Relaxed structures: K2CuO2

Films of K2CuO2 were cut with (100) or (110) faces. Each has the bulk's composition, and bare surfaces. Indices refer to the conventional cell of the ordered crystal (I4/mmm). The in-plane lattice was held at the bulk's, and all atoms relaxed.

K2CuO2 (I4/mmm), spin-polarized, relaxed in PBEsol:
{"group": "I4/mmm", "cell": {"a": 3.868, "c": 12.873}, "sites": [["Cu", "2a", 0, 0, 0], ["K", "4e", 0, 0, 0.3426], ["O", "4e", 0, 0, 0.1337]]}

The (100) surface of K2CuO2 (I4/mmm), 7.7 Å film, spin-polarized, relaxed in r2SCAN:
20
Lattice="12.9405 0 0 0 3.8865 0 0 0 18.8023" pbc="T T F"
K 2.326 1.943 6.488
K 10.614 1.943 6.488
Cu 6.47 1.943 6.717
O 4.78 1.943 6.85
O 8.16 1.943 6.85
Cu 0 0 8.081
O 1.742 0 8.11
O 11.198 0 8.11
K 4.489 0 8.652
K 8.451 0 8.652
K 1.981 1.943 10.15
K 10.96 1.943 10.15
O 4.728 1.943 10.692
Cu 6.47 1.943 10.722
O 8.213 1.943 10.692
O 1.69 0 11.952
O 11.25 0 11.952
Cu 0 0 12.085
K 4.144 0 12.314
K 8.796 0 12.314

The (100) surface of K2CuO2 (I4/mmm), 7.7 Å film, spin-polarized, relaxed in PBEsol:
20
Lattice="12.8725 0 0 0 3.8683 0 0 0 18.8023" pbc="T T F"
K 2.303 1.934 6.522
K 10.57 1.934 6.522
Cu 6.436 1.934 6.778
O 4.743 1.934 6.873
O 8.13 1.934 6.873
Cu 0 0 8.088
O 1.742 0 8.124
O 11.13 0 8.124
K 4.475 0 8.664
K 8.397 0 8.664
K 1.961 1.934 10.138
K 10.911 1.934 10.138
O 4.694 1.934 10.678
Cu 6.436 1.934 10.714
O 8.178 1.934 10.678
O 1.694 0 11.929
O 11.179 0 11.929
Cu 0 0 12.024
K 4.134 0 12.281
K 8.739 0 12.281

The (110) surface of K2CuO2 (I4/mmm), 10.9 Å film, spin-polarized, relaxed in r2SCAN:
20
Lattice="5.4963 0 0 -2.7481 6.4702 0 0 0 21.2057" pbc="T T F"
Cu 2.748 0 6.47
O 2.748 1.717 6.531
K 0 2.089 6.487
K 2.748 4.381 6.487
O 0 4.753 6.531
Cu 0 0 9.202
O 0 1.724 9.205
K 2.748 2.039 9.242
K 0 4.431 9.242
O 2.748 4.746 9.205
Cu 2.748 0 12.003
O 2.748 1.724 12.001
K 0 2.039 11.964
K 2.748 4.431 11.964
O 0 4.746 12.001
Cu 0 0 14.736
O 0 1.717 14.675
K 2.748 2.089 14.718
K 0 4.381 14.718
O 2.748 4.753 14.675

The (110) surface of K2CuO2 (I4/mmm), 10.9 Å film, spin-polarized, relaxed in PBEsol:
20
Lattice="5.4705 0 0 -2.7353 6.4363 0 0 0 21.2057" pbc="T T F"
Cu 2.735 0 6.521
K 0 2.08 6.523
K 2.735 4.357 6.523
O 2.735 1.718 6.555
O 0 4.719 6.555
Cu 0 0 9.196
O 0 1.725 9.199
O 2.735 4.711 9.199
K 2.735 2.013 9.267
K 0 4.423 9.267
K 0 2.013 11.939
K 2.735 4.423 11.939
Cu 2.735 0 12.01
O 2.735 1.725 12.007
O 0 4.711 12.007
Cu 0 0 14.684
O 0 1.718 14.651
K 2.735 2.08 14.683
K 0 4.357 14.683
O 2.735 4.719 14.651
